Tetragonal BaCu2GaGe from first principles

BaCu2GaGe was modelled from BaAu2GaGe (I-4m2) by replacing Au by Cu.

PBEsol: plane-wave DFT (our DFT code), gave the structure
PET-MAD-S 1.6: machine-learned potential, relaxed for itself

Computing times, on virtual CPUs of a shared AMD EPYC server
Method | k-points | One run
PBEsol (our DFT code) | 8×8×8 | 32 s on 1 CPU
r2SCAN (our DFT code) | 8×8×8 | 50 s on 1 CPU
HSE06 (our DFT code) | 7×7×7 | 68 s on 4 CPUs
PET-MAD-S 1.6 | n/a | under 1 s on 1 CPU
One run is the wall time to compute the 5-atom cell from scratch, at fixed geometry with those k-points, plus any analysis of its bands, orbitals and charges, which differs between methods.

The plasma energy is the unscreened one, from the bands' slopes on the Fermi surface, which was sampled on a fine grid of its own, and not on the k-mesh. It is not the plasmon's energy, which is shifted by transitions between bands. Among metals that have been measured, Drude fits to optical data mostly come within 10% of such values for simple and noble metals. They are up to about 40% lower for transition metals and their compounds, and lower still for strongly correlated ones. The mean over directions is a root mean square, and can be far from the value in any one direction: here the values in the basal plane and along c differ by a factor of up to 1.7. The product ρλ of resistivity and mean free path follows from the Fermi surface alone, which was sampled on a fine grid of its own, and not on the k-mesh. It assumes one mean free path λ for all electrons, and gives neither ρ nor λ by itself. The smaller it is, the less resistivity a thin film's or wire's surfaces add. As a guide to real films it is rough: among metals that have been measured, fits to resistivity against thickness match it for some, and are larger for most, at times tenfold. The mean over directions is a harmonic one, and can be far from the value in any one direction: here the values in the basal plane and along c differ by a factor of up to 2.7.

Property | PBEsol | PET-MAD-S 1.6
Formation energy (eV/atom) | −0.229 | −0.247
Volume per atom (Å³) | 19.74 | 20.59
Drude plasma energy (mean over directions), in eV | 5.06 | n/a
Resistivity times mean free path, ρλ (mean over directions), in 10⁻¹⁶ Ω m² | 12.6 | n/a

It has no band gap in PBEsol. It has none in HSE06 either. MS-PBEl in the program VASP has no result, as its relaxation didn't settle in 14 steps.

At 0 K, PET-MAD-S 1.6 finds no imaginary vibration in a supercell of 40 atoms.

{"space_group": "I-4m2 (No. 119)", "abc_angstrom": [4.315, 4.315, 10.6], "angles": [90, 90, 90], "sites": [["Ga", "2d", 0.5, 0, 0.25], ["Ge", "2c", 0, 0.5, 0.25], ["Ba", "2a", 0, 0, 0], ["Cu", "4e", 0, 0, 0.3709]]}